Crystal record: Ti2BPb (P63/mmc)

This crystal was modelled from Ti2CGe (P63/mmc) by replacing C by B, then replacing Ge by Pb.

PBEsol: plane-wave DFT (VASP), gave the structure
PET-MAD-S 1.6: machine-learned potential, relaxed for itself

Computing times, on virtual CPUs of a shared server
Method | k-points | One run
PBEsol (VASP) | 14×14×3 | not given
r2SCAN (GPAW) | 14×14×3 | 4.3 min on 4 CPUs
PET-MAD-S 1.6 | n/a | 1 s on 1 CPU
One run is the wall time to compute the 8-atom cell from scratch, at fixed geometry with those k-points, plus any analysis of its bands, orbitals and charges, which differs between methods.

The density of states is a broadened average over interpolated bands, and can be 20% or more from the value at the Fermi level itself.

The crystal is hexagonal (P63/mmc). Its primitive cell in extended XYZ format, in Å:
8
Lattice="0 2.826 1.6316 0 -2.826 1.6316 14.0614 0 0" pbc="T T T"
B 7.031 0 0
B 0 0 0
Ti 8.172 0.942 1.632
Ti 5.89 -0.942 1.632
Ti 1.141 -0.942 1.632
Ti 12.921 0.942 1.632
Pb 3.515 0.942 1.632
Pb 10.546 -0.942 1.632

Formation energy (eV/atom): PBEsol gives −0.437, PET-MAD-S 1.6 gives −0.418
Volume per atom (Å³): PBEsol gives 16.21, PET-MAD-S 1.6 gives 16.69
Bulk modulus (GPa): PET-MAD-S 1.6 gives 93
Density of states at E_F (states/eV per atom): PBEsol gives 0.37

It has no band gap in PBEsol, and the states at the Fermi level are mainly Ti d.

At 0 K, PET-MAD-S 1.6 finds no imaginary vibration in a supercell of 32 atoms.